Computed properties of Mo2RhPt (P4mm)

Mo2RhPt was derived from Ru2RhPt (P4mm; itself made from Pt by substitution) by replacing Ru by Mo.

How was it computed?
The DFT code relaxed the cell in PBEsol, with the DFT code's soft PAW datasets, plane waves to 420 eV, Gaussian smearing of 0.1 eV. A copy was also relaxed with the machine-learned potential PET-MAD-S 1.6.

Computing times, on virtual CPUs of a shared Intel Xeon (Granite Rapids) server
Method | k-points | One run
PBEsol | 15×15×5 | 60 s on 1 CPU
r2SCAN | 15×15×5 | 59 s on 1 CPU
PET-MAD-S 1.6 | n/a | under 1 s on 1 CPU
One run is the wall time to compute the 4-atom cell from scratch, at fixed geometry with those k-points, plus any analysis of its bands, orbitals and charges, which differs between methods.

The plasma energy is the unscreened one, from the bands' slopes on the Fermi surface, which was sampled on a fine grid of its own, and not on the k-mesh. It is not the plasmon's energy, which is shifted by transitions between bands. Among metals that have been measured, Drude fits to optical data mostly come within 10% of such values for simple and noble metals. They are up to about 40% lower for transition metals and their compounds, and lower still for strongly correlated ones. The mean over directions is a root mean square, and can be far from the value in any one direction: here the values in the basal plane and along c differ by a factor of up to 1.5. Spin-orbit coupling can matter with Pt: in tests on metals with 5d elements, it lowered the plasma energy by 5% typically and 17% at most. The resistivity is only the part that phonons cause in a perfect, ordered crystal, by the Boltzmann equation with harmonic phonons and no thermal expansion. In tests, half of 39 compounds measured 1.2 to 2 times PBEsol's, in part from their defects. A third measured more, carbides often several times as much, and a few somewhat less. Spin-orbit coupling is left out, and can matter with Pt: in tests with Ta, W, Re, Ir and Pt, leaving it out put the resistivity 4 to 36% low. The mean over directions is the inverse of the mean conductivity, and is near a polycrystal's value.

Where are the atoms?
The crystal is tetragonal, P4mm (No. 99), with a = 2.716 Å, c = 8.011 Å. Its sites are Mo 1a (0, 0, 0.008), 1b (1/2, 1/2, 0.735); Rh 1a (0, 0, 0.508); Pt 1b (1/2, 1/2, 0.249).

What does the calculation predict?
Method | Formation energy (eV/atom) | Volume per atom (Å³) | Resistivity from phonons at 300 K (mean over directions), in μΩ cm | Drude plasma energy (mean over directions), in eV
PBEsol | −0.172 | 14.77 | 12.55 | 5.87
PET-MAD-S 1.6 | −0.100 | 15.03 | n/a | n/a

It has no band gap in PBEsol, and the states at the Fermi level are mainly Mo d and Rh d.

What is known of its stability?
At 0 K, PBEsol finds no imaginary vibration in a supercell of 128 atoms, though PET-MAD-S 1.6 finds almost no stiffness against one strain.